Monoclinic MgCd2Se2S from first principles

MgCd2Se2S was derived from CdS (P63mc) by replacing 66.7% of the S by Se in an ordered pattern, then replacing 33.3% of the Cd by Mg in an ordered pattern.

We optimised the atoms and lattice with plane-wave r2SCAN in VASP, keeping the symmetry. We then ran the hybrid HSE06@PBE (GPAW) on the result. For comparison we relaxed it with PBEsol (VASP).

Computing times, on virtual CPUs of a shared AMD EPYC server
Method | k-points | One run
r2SCAN (VASP) | 4×4×4 | not given
PBEsol (VASP) | 4×4×4 | not given
GLLB-SC (GPAW) | 4×4×4 | 4.7 min on 2 CPUs
HSE06@PBE (GPAW) | 2×2×2 | 99 s on 4 CPUs
One run is the wall time to compute the 12-atom cell from scratch, at fixed geometry with those k-points, plus any analysis of its bands, orbitals and charges, which differs between methods.

The formation energy's elemental references include the S8 molecule.

Monoclinic, P21 (No. 4), with a = 7.318 Å, b = 6.897 Å, c = 7.334 Å, β = 119.9°
S 2a (0.492, 0.118, 0.664)
Se 2a (0.841, 0.133, 0.343), 2a (0.171, 0.119, 0.995)
Cd 2a (0.496, 0.489, 0.657), 2a (0.176, 0.505, 0.006)
Mg 2a (0.176, 0.005, 0.664)

Mg has 1 S at 2.44 and 3 Se at 2.57 Å.

Property | Method and value
Band gap (eV) | r2SCAN gives 1.99, HSE06@PBE gives 2.33, PBEsol gives 1.39
Formation energy (eV/atom) | r2SCAN gives −1.018, PBEsol gives −0.808
Volume per atom (Å³) | r2SCAN gives 26.75, PBEsol gives 26.30
Harmonic-mean electron mass (m_e) | r2SCAN gives 0.173, PBEsol gives 0.136
Harmonic-mean hole mass (m_e) | r2SCAN gives 0.45, PBEsol gives 0.36

In r2SCAN the gap is direct in this ordered cell; the valence edge is mainly Se p and S p; the conduction edge is mainly Cd s and Se s.

At 0 K, the machine-learned potential MACE-MPA-0 finds no imaginary vibration in a supercell of 24 atoms. Its r2SCAN energy of mixing from Cd3Se2S and Mg3Se2S in the Cmc21 structure is +4 meV/atom.